Crystal record: Au3NbTe4 (P-42m)

This crystal was built from Au3NbTe4 (P-43m) by rearranging the Nb and Au atoms into a pattern of space group P-42m.

How was it computed?
VASP relaxed the cell in r2SCAN, with PBE PAW potentials (Nb_sv, Te, Au), a 500 eV cutoff, Gaussian smearing of 0.1 eV. A copy was also relaxed with PBEsol (VASP) and the machine-learned potential MACE-MPA-0.

Computing times, on virtual CPUs of a shared Intel Xeon server
Method | k-points | One run
r2SCAN (VASP) | 6×6×6 | not given
r2SCAN (GPAW) | 6×6×6 | 3.1 min on 8 CPUs
PBEsol (VASP) | 6×6×6 | not given
MN15-L (VASP) | 6×6×6 | not given
rSCAN (GPAW) | 6×6×6 | 5.6 min on 4 CPUs
HSEsol (VASP) | 4×4×4 | not given
HSE06 (VASP) | 6×6×6 | not given
MACE-MPA-0 | n/a | under 1 s on 1 CPU
PBEsol+DMFT (w2dynamics) | 6×6×6 | not given
One run is the wall time to compute the 8-atom cell from scratch, at fixed geometry with those k-points, plus any analysis of its bands, orbitals and charges, which differs between methods. HSE06 (VASP) takes its exact exchange from every second k-point along each axis. DMFT's k-points and times are for primitive cells, which can have fewer atoms, and one run covers its bands and all the iterations of its loop.

Where are the atoms?
The crystal is tetragonal (P-42m). Its primitive cell in POSCAR format:
Au3NbTe4
1.0
0 6.1395 0
0 0 -6.1395
-6.1221 0 0
Au Te Nb
3 4 1
Direct
0.5 0.5 0.5
0 0.5 0.5
0.5 0 0.5
0.2341 0.7659 0.7841
0.7659 0.2341 0.7841
0.7659 0.7659 0.2159
0.2341 0.2341 0.2159
0.5 0.5 0

What does the calculation predict?
Property | r2SCAN | PBEsol | MACE-MPA-0
Formation energy (eV/atom) | −0.128 | −0.043 | −0.143
Volume per atom (Å³) | 28.85 | 27.04 | 30.90

It has no band gap in r2SCAN. It has none in HSE06 either. Dynamical mean-field theory (PBEsol+DMFT in w2dynamics; U = 3 eV and J = 0.48 eV on Nb d; a static U of 2 eV on Te p) describes the paramagnet at 600 K. Such results depend on U and J, and some true Mott insulators stay metals. The paramagnet is a Fermi liquid. It has a mass enhancement of 1.1 and no large unscreened d moment.

What is known of its stability?
At 0 K, MACE-MPA-0 finds it unstable, with imaginary vibration at the zone centre (down to 25i cm⁻¹).